Crystal record: HfTaGa (Ima2)

The starting structure is a calculated one from the Open Quantum Materials Database.

How was it computed?
Structure relaxed by r2SCAN in our DFT code. Relaxed separately: PBEsol (our DFT code).

Computing times, on virtual CPUs of a shared AMD EPYC server
Method | k-points | One run
r2SCAN (our DFT code) | 8×8×8 | 73 s on 1 CPU
PBEsol (our DFT code) | 8×8×8 | 66 s on 1 CPU
r2SCAN-L (VASP) | 8×8×8 | not given
r2SCAN+D3(BJ)-ATM+SOC (our DFT code) | 8×8×8 | 2.2 min on 2 CPUs
HSE06 (our DFT code) | 7×7×7 | 84 s on 6 CPUs
One run is the wall time to compute the 6-atom cell from scratch, at fixed geometry with those k-points, plus any analysis of its bands, orbitals and charges, which differs between methods.

The plasma energy is the unscreened one, from the bands' slopes on the Fermi surface, which was sampled on a fine grid of its own, and not on the k-mesh. It is not the plasmon's energy, which is shifted by transitions between bands. Among metals that have been measured, Drude fits to optical data mostly come within 10% of such values for simple and noble metals. They are up to about 40% lower for transition metals and their compounds, and lower still for strongly correlated ones. The mean over directions is a root mean square. Spin-orbit coupling can matter with Hf and Ta: in tests on metals with 5d elements, it lowered the plasma energy by 5% typically and 17% at most. The resistivity is only the part that phonons cause in a perfect, ordered crystal, by the Boltzmann equation with harmonic phonons and no thermal expansion. In tests, half of 74 compounds measured 1.1 to 2 times r2SCAN's value, or 1.2 to 2.1 times PBEsol's, in part from their defects. A quarter measured more, carbides often several times as much, and a few about a third less than was computed. Spin-orbit coupling is left out, and can matter with Hf or Ta: in tests with Ta, W, Re, Ir and Pt, leaving it out put the resistivity 4 to 36% low. The mean over directions is the inverse of the mean conductivity, and is near a polycrystal's value.

What does the calculation predict?
Property | r2SCAN | PBEsol
Formation energy (eV/atom) | −0.400 | −0.369
Volume per atom (Å³) | 17.98 | 17.64
Resistivity from phonons at 300 K (mean over directions), in μΩ cm | 34.2 | 36.0
Drude plasma energy (mean over directions), in eV | 3.12 | 3.12

It has no band gap in r2SCAN, and the states at the Fermi level are mainly Hf d and Ta d. It has none in HSE06 either.

What is known of its stability?
At 0 K, r2SCAN finds no imaginary vibration in a supercell of 48 atoms.

Where are the atoms?
Orthorhombic, Ima2 (No. 46), with a = 5.158 Å, b = 6.470 Å, c = 6.464 Å
Ga 4a (0, 0, 0.649)
Hf 4b (3/4, 0.153, 0.000)
Ta 4b (1/4, 0.156, 0.309)